Relaxed structures: TiC

In TiC, every Ti atom was replaced by Zr or Hf. Each began in the structure of TiC, and the atoms and the lattice relaxed within its symmetry.

ZrC (Fm-3m), held on the lattice of TiC, relaxed in PBEsol:
{"group": "Fm-3m", "cell": {"a": 4.293}, "sites": [["C", "4b", 0, 0, 0.5], ["Zr", "4a", 0, 0, 0]]}

ZrC (Fm-3m), held on the lattice of TiC, relaxed in r2SCAN:
{"group": "Fm-3m", "cell": {"a": 4.328}, "sites": [["C", "4b", 0, 0, 0.5], ["Zr", "4a", 0, 0, 0]]}
